Relaxed structures: GaAlAsSb

In GaAlAsSb, every As atom was replaced by N or P. Each began in the structure of GaAlAsSb, and the atoms and the lattice relaxed within its symmetry.

GaAlNSb (P3m1), unstable to distortion according to a learned potential, relaxed in PBE (VASP):
{"group": "P3m1", "cell": {"a": 3.165, "c": 16.756}, "sites": [["Al", "1b", "1/3", "2/3", 0.6167], ["Al", "1c", "2/3", "1/3", 0.7675], ["Ga", "1b", "1/3", "2/3", 0.9232], ["Ga", "1c", "2/3", "1/3", 0.2835], ["N", "1b", "1/3", "2/3", 0.7315], ["N", "1c", "2/3", "1/3", 0.8805], ["Sb", "1b", "1/3", "2/3", 0.0862], ["Sb", "1c", "2/3", "1/3", 0.459]]}

GaAlPSb (P3m1), relaxed in PBE (VASP):
{"group": "P3m1", "cell": {"a": 4.139, "c": 13.634}, "sites": [["Al", "1b", "1/3", "2/3", 0.5235], ["Al", "1c", "2/3", "1/3", 0.7501], ["Ga", "1b", "1/3", "2/3", 0.9777], ["Ga", "1c", "2/3", "1/3", 0.2505], ["P", "1b", "1/3", "2/3", 0.6988], ["P", "1c", "2/3", "1/3", 0.9261], ["Sb", "1b", "1/3", "2/3", 0.1755], ["Sb", "1c", "2/3", "1/3", 0.4458]]}

GaAlPSb (P3m1), held on the lattice of GaAlAsSb, relaxed in PBE (VASP):
{"group": "P3m1", "cell": {"a": 4.224, "c": 13.892}, "sites": [["Al", "1b", "1/3", "2/3", 0.523], ["Al", "1c", "2/3", "1/3", 0.75], ["Ga", "1b", "1/3", "2/3", 0.9779], ["Ga", "1c", "2/3", "1/3", 0.2506], ["P", "1b", "1/3", "2/3", 0.6978], ["P", "1c", "2/3", "1/3", 0.9252], ["Sb", "1b", "1/3", "2/3", 0.1766], ["Sb", "1c", "2/3", "1/3", 0.4468]]}
